Magnetic moments of Rb2Pd3MnO6 (R-3m)

The starting structure is that of KPd2O3 (R-3m), with the Pd on one of its sites replaced by Mn, and K replaced by Rb.

Method
VASP relaxed the atoms and the lattice in PBE+U, with PBE PAW potentials (O, Mn_pv, Rb_sv, Pd), a 520 eV cutoff, Gaussian smearing of 0.05 eV, U = 3.9 eV on Mn d and 4×3×3 k-points along the computed cell's own vectors. r2SCAN was run once at that geometry, with no U, from the same starting spins. The spins are collinear and spin–orbit coupling is left out, so no moment has an orbital part. An atom's moment is the part within a sphere round it, so the atoms' moments needn't add up to the cell's. In a test, such moments on V to Ni lay typically 0.2 to 0.4 μB from measured ordered moments. In a test, a search of spin orders like the one below ended with antiparallel spins for three in four known antiferromagnets, and with parallel ones for seven in eight ferromagnets.

Computing times, on virtual CPUs of a shared server
Method | k-points | Work | Runs | Total CPU time
PBE+U (VASP) | 4×3×3 | 1 cell of 24 atoms, relaxed | 8 | 3.8 h
r2SCAN (VASP) | 4×3×3 | 1 cell of 24 atoms, fixed geometry | 1 | 70 min
A total includes any relaxation, mostly from another method's geometry, and further runs for band edges, spin states, other properties or references, whose cells and meshes can differ.

The PBE+U formation energy is against the pure elements, each relaxed by the same method but with no U on Mn. It includes the fitted corrections of Wang et al. (2021) that the Materials Project uses: −0.687 eV for each O and −1.668 eV for each Mn. In a test on known compounds, such values lay typically 0.05 eV per atom from measured enthalpies, and over 0.18 in one case of ten. It doesn't show whether the crystal is stable against other compounds.

Results
Net spin moment of the 24-atom cell: PBE+U gives 0.00 μB, r2SCAN gives 0.00 μB
Formation energy: PBE+U gives −1.386 eV/atom
Volume: PBE+U gives 17.54 Å³ per atom

In PBE+U the state given has antiparallel spins that cancel, and a gap at the computed k-points. Its spins started with sizes of 5 μB on Mn. The cell was doubled to hold this order. The crystal was first relaxed from a start with parallel spins, and two other patterns of signs were then tried at that geometry. The lower lay 2 meV per atom of Mn below the first state, so it was relaxed in its turn and is the one given. The first had parallel spins, with a net moment of 6.00 μB for this cell. So small a difference leaves the true order open. The relaxation kept the symmetry of the atoms and their starting spins. Any distortions of under 0.02 Å were then averaged out.

Structure
The crystal is trigonal (R-3m). Its 24-atom cell in fractional coordinates:
a, b, c = 6.089, 7.439, 9.613 Å; α, β, γ = 75.2°, 90°, 90°
O 0 0.7366 0.109
O 0.7407 0.4773 0.3683
O 0.2593 0.4773 0.3683
O 0 0.2634 0.891
O 0.2593 0.5227 0.6317
O 0.7407 0.5227 0.6317
O 0.5 0.2366 0.609
O 0.2407 0.9773 0.8683
O 0.7593 0.9773 0.8683
O 0.5 0.7634 0.391
O 0.7593 0.0227 0.1317
O 0.2407 0.0227 0.1317
Mn 0 0 0
Mn 0.5 0.5 0.5
Rb 0 0.3467 0.1734
Rb 0 0.6533 0.8266
Rb 0.5 0.8467 0.6734
Rb 0.5 0.1533 0.3266
Pd 0.25 0.25 0.75
Pd 0 0.5 0.5
Pd 0.75 0.25 0.75
Pd 0.75 0.75 0.25
Pd 0.5 0 0
Pd 0.25 0.75 0.25

Spin moments in μB, in the same order of atoms:
PBE+U: −0.05 0.05 0.05 −0.05 0.05 0.05 0.05 −0.05 −0.05 0.05 −0.05 −0.05 3.29 −3.29 0.00 0.00 0.00 0.00 0.00 0.01 0.00 0.00 −0.01 0.00
r2SCAN: −0.01 0.01 0.01 −0.01 0.01 0.01 0.01 −0.01 −0.01 0.01 −0.01 −0.01 2.96 −2.96 0.00 0.00 0.00 0.00 0.00 0.00 0.00 0.00 0.00 0.00